Relaxed structures: CBr3F

In CBr3F, every Br atom was replaced by Cl or I. Each began in the structure of CBr3F, and the atoms and the lattice relaxed within its symmetry.

CBr3F (Pnma), relaxed in r2SCAN+D3(BJ)+SOC (our DFT code):
{"group": "Pnma", "cell": {"a": 8.524, "b": 9.708, "c": 6.305}, "sites": [["Br", "4c", 0.2102, 0.75, 0.1353], ["Br", "8d", 0.0972, 0.5848, 0.7247], ["C", "4c", 0.0679, 0.75, 0.8939], ["F", "4c", 0.0788, 0.25, 0.0313]]}

CBr3F (Pnma), relaxed in PBEsol+D3(BJ) (SIESTA):
{"group": "Pnma", "cell": {"a": 8.086, "b": 9.363, "c": 6.147}, "sites": [["Br", "4c", 0.2136, 0.75, 0.1384], ["Br", "8d", 0.0927, 0.578, 0.7186], ["C", "4c", 0.0641, 0.75, 0.8906], ["F", "4c", 0.0941, 0.25, 0.0294]]}

CCl3F (Pnma), relaxed in r2SCAN+D3(BJ) (our DFT code):
{"group": "Pnma", "cell": {"a": 8.33, "b": 9.1, "c": 5.93}, "sites": [["C", "4c", 0.0673, 0.75, 0.8906], ["Cl", "4c", 0.2046, 0.75, 0.1178], ["Cl", "8d", 0.0911, 0.5901, 0.725], ["F", "4c", 0.0818, 0.25, 0.0241]]}

CCl3F (Pnma), relaxed in rVV10 (our DFT code):
{"group": "Pnma", "cell": {"a": 8.231, "b": 8.969, "c": 5.867}, "sites": [["C", "4c", 0.0685, 0.75, 0.8877], ["Cl", "4c", 0.2087, 0.75, 0.1195], ["Cl", "8d", 0.0917, 0.5861, 0.7192], ["F", "4c", 0.0852, 0.25, 0.0236]]}

CCl3F (Pnma), relaxed in r2SCAN+D3(BJ)+SOC (our DFT code):
{"group": "Pnma", "cell": {"a": 8.33, "b": 9.1, "c": 5.931}, "sites": [["C", "4c", 0.0673, 0.75, 0.8905], ["Cl", "4c", 0.2046, 0.75, 0.1178], ["Cl", "8d", 0.0911, 0.5901, 0.725], ["F", "4c", 0.0818, 0.25, 0.0242]]}

CCl3F (Pnma), relaxed in PBEsol+D3(BJ) (SIESTA):
{"group": "Pnma", "cell": {"a": 8.008, "b": 8.839, "c": 5.792}, "sites": [["C", "4c", 0.0678, 0.75, 0.8871], ["Cl", "4c", 0.2104, 0.75, 0.122], ["Cl", "8d", 0.0919, 0.5842, 0.7178], ["F", "4c", 0.0908, 0.25, 0.0236]]}

CI3F (Pnma), relaxed in rVV10 (our DFT code):
{"group": "Pnma", "cell": {"a": 8.651, "b": 10.461, "c": 6.796}, "sites": [["C", "4c", 0.0651, 0.75, 0.8946], ["F", "4c", 0.0844, 0.25, 0.0363], ["I", "4c", 0.2187, 0.75, 0.1539], ["I", "8d", 0.0985, 0.5744, 0.7217]]}

CI3F (Pnma), relaxed in r2SCAN+D3(BJ)+SOC (our DFT code):
{"group": "Pnma", "cell": {"a": 8.855, "b": 10.576, "c": 6.865}, "sites": [["C", "4c", 0.0685, 0.75, 0.8967], ["F", "4c", 0.075, 0.25, 0.0379], ["I", "4c", 0.2162, 0.75, 0.1515], ["I", "8d", 0.1031, 0.5789, 0.7263]]}

CI3F (Pnma), relaxed in PBEsol+D3(BJ) (SIESTA):
{"group": "Pnma", "cell": {"a": 8.262, "b": 10.201, "c": 6.624}, "sites": [["C", "4c", 0.0641, 0.75, 0.8921], ["F", "4c", 0.0933, 0.25, 0.0375], ["I", "4c", 0.2205, 0.75, 0.1561], ["I", "8d", 0.0982, 0.5716, 0.7197]]}

CI3F (Pnma), held on the lattice of CBr3F, relaxed in r2SCAN+D3(BJ) (our DFT code):
{"group": "Pnma", "cell": {"a": 8.523, "b": 9.701, "c": 6.304}, "sites": [["C", "4c", 0.0591, 0.75, 0.9006], ["F", "4c", 0.0955, 0.25, 0.0496], ["I", "4c", 0.1915, 0.75, 0.1907], ["I", "8d", 0.1091, 0.5643, 0.7297]]}

CI3F (Pnma), held on the lattice of CBr3F, relaxed in rVV10 (our DFT code):
{"group": "Pnma", "cell": {"a": 8.374, "b": 9.581, "c": 6.258}, "sites": [["C", "4c", 0.0591, 0.75, 0.9004], ["F", "4c", 0.1039, 0.25, 0.0696], ["I", "4c", 0.1702, 0.75, 0.2161], ["I", "8d", 0.123, 0.5573, 0.74]]}

CI3F (Pnma), held on the lattice of CBr3F, relaxed in r2SCAN+D3(BJ)+SOC (our DFT code):
{"group": "Pnma", "cell": {"a": 8.523, "b": 9.703, "c": 6.306}, "sites": [["C", "4c", 0.0595, 0.75, 0.9012], ["F", "4c", 0.0959, 0.25, 0.056], ["I", "4c", 0.1848, 0.75, 0.1986], ["I", "8d", 0.1147, 0.5632, 0.7338]]}

CI3F (Pnma), held on the lattice of CBr3F, relaxed in PBEsol+D3(BJ) (SIESTA):
{"group": "Pnma", "cell": {"a": 8.091, "b": 9.372, "c": 6.143}, "sites": [["C", "4c", 0.059, 0.75, 0.9037], ["F", "4c", 0.1103, 0.25, 0.0783], ["I", "4c", 0.1552, 0.75, 0.2325], ["I", "8d", 0.1292, 0.5538, 0.7484]]}
